Computed properties of Lu4Pt2CoNiSb4 (R3m)

Lu4Pt2CoNiSb4 was derived from Lu2PtNiSb2 (R3m; itself made from NiMnSb by substitution) by replacing 50% of the Ni by Co in an ordered pattern. Its cell repeats the parent's along one axis only, so it is a superlattice, whose gap and energy can be far from those of a well-mixed alloy.

How was it computed?
VASP relaxed the cell in PBEsol, with PBE PAW potentials (Co, Ni, Sb, Lu_3, Pt), a 450 eV cutoff, Gaussian smearing of 0.1 eV. A copy was also relaxed with the machine-learned potential MACE-MPA-0.

Computing times, on virtual CPUs of a shared server
Method | k-points | One run
PBEsol (VASP) | 6×6×6 | 3 min on 8 CPUs
r2SCAN (VASP) | 6×6×6 | 12 min on 4 CPUs
MACE-MPA-0 | n/a | under 1 s on 1 CPU
One run is the wall time to compute the 12-atom cell from scratch, at fixed geometry with those k-points, plus any analysis of its bands, orbitals and charges, which differs between methods.

The density of states is a broadened average over interpolated bands, and can be 20% or more from the value at the Fermi level itself. The properties listed below are for a state with no moment on Co or Ni.

Where are the atoms?
The crystal is trigonal (R3m). Its primitive cell in fractional coordinates:
a, b, c = 4.462, 4.462, 14.825 Å; α, β, γ = 98.66°, 81.34°, 120°
Co 0.7505 0.2495 0.7486
Ni 0.2502 0.7498 0.2492
Sb 0.5641 0.4359 0.3077
Sb 0.0645 0.9355 0.8064
Sb 0.8094 0.1906 0.5718
Sb 0.3109 0.6891 0.0673
Lu 0.69 0.31 0.9301
Lu 0.1886 0.8114 0.4341
Lu 0.9364 0.0636 0.1908
Lu 0.4355 0.5645 0.6935
Pt 0.9999 0.0001 0.0004
Pt 0.5 0.5 0.5

What does the calculation predict?
Method | Formation energy (eV/atom) | Volume per atom (Å³) | Bulk modulus (GPa) | Density of states within 0.4 eV of E_F (states/eV per atom)
PBEsol | −1.006 | 20.98 | n/a | 0.34
MACE-MPA-0 | −0.979 | 21.68 | 108 | n/a

It has no band gap in PBEsol.

What is known of its stability?
At 0 K, MACE-MPA-0 finds no imaginary vibration in a supercell of 48 atoms.